Relaxed structures: Pt4S3Se3Te2

In Pt4S3Se3Te2, one Te atom in 4 (site 1 of 2) was replaced by As, Sb or Bi. All runs used one cell of 24 atoms, in which the atoms and the lattice relaxed.

Pt4S3Se3Te2 (P1), relaxed in HSE06+D3(BJ):
24
Lattice="1.7367 3.7174 -6.1989 -1.7417 3.72 6.199 8.3859 -1.8655 5.6137" pbc="T T T"
Se 1.741 3.72 -1.712
Pt 10.06 1.852 -0.566
Te 6.675 3.716 -0.428
Se 3.754 1.854 -0.121
S 8.38 1.85 1.206
Pt 4.659 3.715 1.249
S 0.731 1.862 1.323
S 0.729 5.58 1.323
Pt 9.226 3.712 2.505
Se 5.56 1.857 2.631
Se 5.557 5.576 2.631
Te 2.617 -0.004 2.905
Te 2.615 3.714 2.905
S 7.584 -0.007 4.266
Pt 3.775 1.856 4.341
S 7.581 3.711 4.266
Pt 3.772 5.575 4.342
Se 0.002 3.721 4.487
Pt 8.32 1.854 5.633
Te 4.936 3.717 5.771
Se 2.015 1.855 6.078
S 6.641 1.852 7.405
Pt 2.92 3.716 7.448
Pt 7.487 3.713 8.704

As substituting for Te (site 1 of 2) in Pt4S3Se3Te2 (P1), 1 in 4, relaxed in r2SCAN+D3(BJ):
24
Lattice="1.7334 3.7227 -6.2305 -1.7326 3.7226 6.2307 8.8538 -1.8603 5.7821" pbc="T T T"
Se 1.798 3.726 -1.726
Te 6.924 3.721 -0.326
Se 3.899 1.857 -0.063
Pt 0.018 0.002 0.016
S 0.815 1.88 1.349
S 8.869 1.868 1.324
Pt 4.794 3.721 1.343
S 0.813 5.568 1.349
Se 5.729 1.874 2.721
Se 5.727 5.567 2.72
Te 2.772 0 2.989
Pt -0.85 1.865 3.094
As 2.943 3.721 3.05
Pt -0.847 5.583 3.096
S 8.077 -0.01 4.428
Pt 3.938 1.883 4.424
S 8.085 3.738 4.427
Pt 3.937 5.56 4.424
Se 0.12 3.722 4.471
Pt 8.84 1.864 5.799
Te 5.146 3.722 5.871
Se 2.167 1.863 6.168
S 7.129 1.861 7.564
Pt 3.094 3.721 7.555

As substituting for Te (site 1 of 2) in Pt4S3Se3Te2 (P1), 1 in 4, relaxed in rVV10:
24
Lattice="1.7702 3.7971 -6.3631 -1.7694 3.7971 6.3634 9.0086 -1.8975 5.896" pbc="T T T"
Pt 1.777 3.798 -6.344
Se 1.828 3.799 -1.758
Te 7.074 3.796 -0.334
Se 3.97 1.896 -0.076
S 9.008 1.906 1.345
S 0.816 1.917 1.381
Pt 4.893 3.796 1.366
S 0.814 5.678 1.381
Se 5.857 1.913 2.775
Se 5.855 5.68 2.774
Te 2.827 0.001 3.042
As 2.995 3.796 3.1
S 8.201 -0.011 4.516
Pt 4.022 1.923 4.51
S 8.209 3.812 4.514
Pt 4.02 5.671 4.51
Se 0.113 3.796 4.571
Pt 8.983 1.901 5.917
Te 5.25 3.798 5.992
Se 2.202 1.902 6.287
S 7.23 1.895 7.716
Pt 3.158 3.797 7.709
Pt 8.124 0.004 9.06
Pt 8.124 3.796 9.06

As substituting for Te (site 1 of 2) in Pt4S3Se3Te2 (P1), 1 in 4, relaxed in HSE06+D3(BJ):
24
Lattice="1.7177 3.6922 -6.1886 -1.7153 3.6901 6.1881 8.2838 -1.8432 5.6081" pbc="T T T"
Pt 1.724 3.693 -6.171
Se 1.749 3.692 -1.709
Te 6.585 3.691 -0.407
Se 3.639 1.843 -0.125
S 8.301 1.855 1.188
S 0.795 1.868 1.34
Pt 4.521 3.692 1.266
S 0.795 5.513 1.339
Se 5.448 1.862 2.632
Se 5.446 5.522 2.631
Te 2.545 0.001 2.899
As 2.669 3.692 2.946
Pt -0.854 1.848 3.078
S 7.51 -0.009 4.268
Pt 3.674 1.871 4.322
S 7.52 3.707 4.265
Pt 3.673 5.513 4.322
Se 0.096 3.69 4.439
Pt 8.254 1.848 5.628
Te 4.853 3.693 5.759
Se 1.924 1.85 6.062
S 6.575 1.844 7.385
Pt 2.845 3.692 7.436
Pt 7.431 3.691 8.686

Sb substituting for Te (site 1 of 2) in Pt4S3Se3Te2 (P1), 1 in 4, relaxed in r2SCAN+D3(BJ):
24
Lattice="1.7475 3.7276 -6.26 -1.7498 3.7299 6.2608 8.8945 -1.8664 5.799" pbc="T T T"
Pt 5.739 1.875 -1.796
Se 1.788 3.731 -1.736
Pt 10.629 1.86 -0.448
Te 7.065 3.726 -0.291
Se 3.968 1.867 -0.065
S 0.781 1.884 1.347
S 8.894 1.868 1.328
Pt 4.873 3.727 1.323
S 0.776 5.574 1.349
Se 5.769 1.876 2.737
Se 5.765 5.579 2.735
Te 2.814 0 2.999
Sb 2.811 3.726 2.997
S 8.1 -0.009 4.434
S 8.109 3.732 4.432
Pt 3.992 1.852 4.465
Se 0.075 3.727 4.497
Pt 8.86 1.863 5.808
Te 5.169 3.73 5.892
Se 2.219 1.861 6.195
S 7.139 1.855 7.582
Pt 3.128 3.729 7.591
Pt 8.015 0 8.91
Pt 8.016 3.726 8.911

Sb substituting for Te (site 1 of 2) in Pt4S3Se3Te2 (P1), 1 in 4, relaxed in rVV10:
24
Lattice="1.7875 3.7995 -6.3916 -1.7891 3.8016 6.3924 9.0822 -1.9015 5.9171" pbc="T T T"
Pt 5.876 1.91 -1.843
Se 1.827 3.803 -1.764
Pt 10.847 1.896 -0.455
Te 7.227 3.798 -0.299
Se 4.055 1.903 -0.081
Pt 4.988 3.799 1.344
S 0.784 1.919 1.383
S 9.072 1.906 1.355
S 0.778 5.683 1.385
Pt 9.957 3.8 2.709
Se 5.914 1.912 2.791
Se 5.91 5.688 2.789
Te 2.88 0.001 3.049
Sb 2.875 3.799 3.041
S 8.26 -0.007 4.529
Pt 4.09 1.889 4.549
S 8.268 3.804 4.526
Se 0.067 3.799 4.604
Pt 9.04 1.901 5.933
Te 5.292 3.801 6.014
Se 2.266 1.897 6.31
S 7.275 1.891 7.742
Pt 3.205 3.801 7.742
Pt 8.168 3.799 9.101

Sb substituting for Te (site 1 of 2) in Pt4S3Se3Te2 (P1), 1 in 4, relaxed in HSE06+D3(BJ):
24
Lattice="1.7349 3.7008 -6.2127 -1.7326 3.6985 6.212 8.3459 -1.8476 5.6231" pbc="T T T"
Pt 5.467 1.863 -1.856
Se 1.75 3.702 -1.713
Pt 10.055 1.852 -0.572
Te 6.727 3.701 -0.381
Se 3.712 1.854 -0.132
S 8.356 1.858 1.197
Pt 4.611 3.7 1.239
S 0.766 1.872 1.341
S 0.765 5.525 1.341
Pt 9.202 3.703 2.507
Se 5.497 1.862 2.641
Se 5.495 5.54 2.638
Te 2.586 0.002 2.908
Sb 2.572 3.7 2.892
S 7.561 -0.001 4.272
S 7.569 3.706 4.272
Pt 3.735 1.84 4.357
Se 0.048 3.697 4.474
Pt 8.303 1.853 5.638
Te 4.887 3.702 5.776
Se 1.978 1.849 6.08
S 6.613 1.846 7.405
Pt 2.88 3.701 7.461
Pt 7.471 3.7 8.719

Bi substituting for Te (site 1 of 2) in Pt4S3Se3Te2 (P1), 1 in 4, relaxed in r2SCAN+D3(BJ):
24
Lattice="1.7538 3.7112 -6.2623 -1.7555 3.7143 6.2638 9.0892 -1.8574 5.848" pbc="T T T"
Pt 5.891 1.888 -1.754
Se 1.773 3.716 -1.734
Pt 10.794 1.852 -0.409
Te 7.258 3.71 -0.231
Se 4.106 1.864 -0.041
S 0.743 1.876 1.34
Pt 5.035 3.711 1.347
S 0.737 5.551 1.342
S 9.058 1.863 1.363
Pt 9.927 3.711 2.695
Se 5.906 1.867 2.777
Se 5.902 5.557 2.775
Te 2.929 0.002 3.019
Bi 2.829 3.711 2.972
S 8.256 -0.006 4.473
Pt 4.139 1.823 4.511
Se 0.036 3.71 4.513
S 8.266 3.716 4.469
Pt 9.02 1.857 5.847
Te 5.297 3.714 5.925
Se 2.351 1.848 6.223
S 7.291 1.846 7.62
Pt 3.26 3.714 7.625
Pt 8.175 3.712 8.959

Bi substituting for Te (site 1 of 2) in Pt4S3Se3Te2 (P1), 1 in 4, relaxed in rVV10:
24
Lattice="1.7963 3.7868 -6.3967 -1.7979 3.791 6.3988 9.2083 -1.8947 5.9453" pbc="T T T"
Pt 5.985 1.926 -1.82
Se 1.82 3.791 -1.761
Pt 10.958 1.889 -0.432
Te 7.368 3.786 -0.261
Se 4.153 1.903 -0.073
Pt 5.105 3.788 1.35
S 0.756 1.916 1.385
S 9.18 1.902 1.377
S 0.747 5.664 1.388
Pt 10.063 -0.001 2.738
Pt 10.064 3.787 2.739
Se 6.005 1.905 2.815
Se 6.001 5.672 2.812
Bi 2.844 3.788 3
Te 2.954 0.002 3.055
S 8.361 -0.005 4.555
Pt 4.19 1.862 4.58
Se 0.038 3.787 4.621
S 8.37 3.791 4.551
Pt 9.142 1.897 5.958
Te 5.374 3.791 6.032
Se 2.354 1.887 6.324
S 7.369 1.884 7.768
Pt 3.29 3.791 7.762

Bi substituting for Te (site 1 of 2) in Pt4S3Se3Te2 (P1), 1 in 4, relaxed in HSE06+D3(BJ):
24
Lattice="1.7422 3.6957 -6.2138 -1.7412 3.6948 6.2135 8.4801 -1.8466 5.6506" pbc="T T T"
Pt 5.583 1.881 -1.823
Se 1.743 3.699 -1.714
Pt 10.162 1.846 -0.553
Se 3.815 1.856 -0.117
S 8.465 1.855 1.214
S 0.728 1.862 1.328
Pt 4.734 3.696 1.251
S 0.725 5.527 1.328
Pt 9.314 3.696 2.532
Se 5.593 1.857 2.666
Se 5.591 5.536 2.663
Te 2.664 0.002 2.925
Bi 2.575 3.697 2.869
S 7.666 0 4.289
S 7.673 3.696 4.288
Pt 3.842 1.817 4.391
Se 0.008 3.69 4.492
Pt 8.411 1.85 5.654
Te 4.973 3.697 5.798
Te 5.136 0 5.877
Se 2.072 1.841 6.097
S 6.714 1.84 7.423
Pt 2.966 3.696 7.483
Pt 7.578 3.696 8.746
